Relaxed structures: BaZnBO3F

Biaxial strain was applied to BaZnBO3F in the (11-20) plane. Positive strain is tensile. The atoms and the rest of the lattice relaxed, so that the only stress is the imposed one.

BaZnBO3F (P-6), relaxed in r2SCAN:
{"group": "P-6", "cell": {"a": 5.062, "c": 4.294}, "sites": [["B", "1f", "2/3", "1/3", 0.5], ["Ba", "1a", 0, 0, 0], ["F", "1c", "1/3", "2/3", 0], ["O", "3k", 0.3837, 0.074, 0.5], ["Zn", "1d", "1/3", "2/3", 0.5]]}

BaZnBO3F (P-6), relaxed in PBEsol:
{"group": "P-6", "cell": {"a": 5.037, "c": 4.274}, "sites": [["B", "1f", "2/3", "1/3", 0.5], ["Ba", "1a", 0, 0, 0], ["F", "1c", "1/3", "2/3", 0], ["O", "3k", 0.38, 0.074, 0.5], ["Zn", "1d", "1/3", "2/3", 0.5]]}

BaZnBO3F (P-6), relaxed in r2SCAN+D3(BJ)-ATM:
{"group": "P-6", "cell": {"a": 5.051, "c": 4.278}, "sites": [["B", "1f", "2/3", "1/3", 0.5], ["Ba", "1a", 0, 0, 0], ["F", "1c", "1/3", "2/3", 0], ["O", "3k", 0.383, 0.0741, 0.5], ["Zn", "1d", "1/3", "2/3", 0.5]]}

BaZnBO3F (P-6), +1% biaxial strain in the (11-20) plane, relaxed in r2SCAN:
{"group": "Pm", "cell": {"a": 5.017, "b": 4.337, "c": 5.088, "beta": 119.53}, "sites": [["B", "1b", 0.3352, 0.5, 0.6681], ["Ba", "1a", 0.999, 0, 0.9999], ["F", "1a", 0.6605, 0, 0.3287], ["O", "1b", 0.0765, 0.5, 0.3873], ["O", "1b", 0.3108, 0.5, 0.9262], ["O", "1b", 0.6203, 0.5, 0.6909], ["Zn", "1b", 0.6644, 0.5, 0.3322]]}

BaZnBO3F (P-6), +1% biaxial strain in the (11-20) plane, relaxed in PBEsol:
{"group": "Pm", "cell": {"a": 4.993, "b": 4.316, "c": 5.063, "beta": 119.52}, "sites": [["B", "1b", 0.3351, 0.5, 0.6682], ["Ba", "1a", 0.9996, 0, 0.0006], ["F", "1a", 0.66, 0, 0.3277], ["O", "1b", 0.0766, 0.5, 0.3837], ["O", "1b", 0.3069, 0.5, 0.9263], ["O", "1b", 0.624, 0.5, 0.6946], ["Zn", "1b", 0.6644, 0.5, 0.3323]]}

BaZnBO3F (P-6), +2% biaxial strain in the (11-20) plane, relaxed in r2SCAN:
{"group": "Pm", "cell": {"a": 4.975, "b": 4.38, "c": 5.114, "beta": 119.05}, "sites": [["B", "1b", 0.3368, 0.5, 0.6696], ["Ba", "1a", 0.9979, 0, 0.9998], ["F", "1a", 0.6552, 0, 0.3239], ["O", "1b", 0.0789, 0.5, 0.391], ["O", "1b", 0.3119, 0.5, 0.9267], ["O", "1b", 0.6239, 0.5, 0.6913], ["Zn", "1b", 0.6621, 0.5, 0.331]]}

BaZnBO3F (P-6), +2% biaxial strain in the (11-20) plane, relaxed in PBEsol:
{"group": "Pm", "cell": {"a": 4.951, "b": 4.359, "c": 5.089, "beta": 119.02}, "sites": [["B", "1b", 0.3369, 0.5, 0.6699], ["Ba", "1a", 0.9992, 0, 0.0015], ["F", "1a", 0.6538, 0, 0.3213], ["O", "1b", 0.0792, 0.5, 0.3876], ["O", "1b", 0.308, 0.5, 0.9269], ["O", "1b", 0.6276, 0.5, 0.695], ["Zn", "1b", 0.6621, 0.5, 0.3311]]}

BaZnBO3F (P-6), +3% biaxial strain in the (11-20) plane, relaxed in r2SCAN:
{"group": "Pm", "cell": {"a": 4.935, "b": 4.423, "c": 5.14, "beta": 118.56}, "sites": [["B", "1b", 0.3385, 0.5, 0.6712], ["Ba", "1a", 0.997, 0, 0.9998], ["F", "1a", 0.6497, 0, 0.3187], ["O", "1b", 0.0812, 0.5, 0.3949], ["O", "1b", 0.3132, 0.5, 0.9274], ["O", "1b", 0.6272, 0.5, 0.6914], ["Zn", "1b", 0.6598, 0.5, 0.3299]]}

BaZnBO3F (P-6), +3% biaxial strain in the (11-20) plane, relaxed in PBEsol:
{"group": "Pm", "cell": {"a": 4.911, "b": 4.402, "c": 5.114, "beta": 118.52}, "sites": [["B", "1b", 0.3385, 0.5, 0.6717], ["Ba", "1a", 0.999, 0, 0.0025], ["F", "1a", 0.6479, 0, 0.3146], ["O", "1b", 0.0816, 0.5, 0.3917], ["O", "1b", 0.3091, 0.5, 0.9278], ["O", "1b", 0.6308, 0.5, 0.6951], ["Zn", "1b", 0.6598, 0.5, 0.33]]}

BaZnBO3F (P-6), +3% biaxial strain in the (11-20) plane, relaxed in r2SCAN+D3(BJ)-ATM:
{"group": "Pm", "cell": {"a": 4.924, "b": 4.407, "c": 5.13, "beta": 118.56}, "sites": [["B", "1b", 0.3385, 0.5, 0.671], ["Ba", "1a", 0.9968, 0, 0.9997], ["F", "1a", 0.6499, 0, 0.3194], ["O", "1b", 0.0814, 0.5, 0.394], ["O", "1b", 0.3123, 0.5, 0.9271], ["O", "1b", 0.6281, 0.5, 0.6922], ["Zn", "1b", 0.6597, 0.5, 0.3299]]}

BaZnBO3F (P-6), +3% biaxial strain in the (11-20) plane, other dimensions held, relaxed in r2SCAN:
{"group": "Pm", "cell": {"a": 5.062, "b": 4.423, "c": 5.176, "beta": 119.27}, "sites": [["B", "1b", 0.3331, 0.5, 0.6694], ["Ba", "1a", 0.0012, 0, 0.0007], ["F", "1a", 0.6676, 0, 0.3234], ["O", "1b", 0.0684, 0.5, 0.6859], ["O", "1b", 0.3176, 0.5, 0.3949], ["O", "1b", 0.6101, 0.5, 0.9272], ["Zn", "1b", 0.6686, 0.5, 0.3318]]}

BaZnBO3F (P-6), +3% biaxial strain in the (11-20) plane, other dimensions held, relaxed in PBEsol:
{"group": "Pm", "cell": {"a": 5.037, "b": 4.402, "c": 5.151, "beta": 119.27}, "sites": [["B", "1b", 0.3333, 0.5, 0.6697], ["Ba", "1a", 0.0016, 0, 0.0024], ["F", "1a", 0.6665, 0, 0.3208], ["O", "1b", 0.0684, 0.5, 0.6896], ["O", "1b", 0.314, 0.5, 0.3914], ["O", "1b", 0.6142, 0.5, 0.9274], ["Zn", "1b", 0.6687, 0.5, 0.332]]}
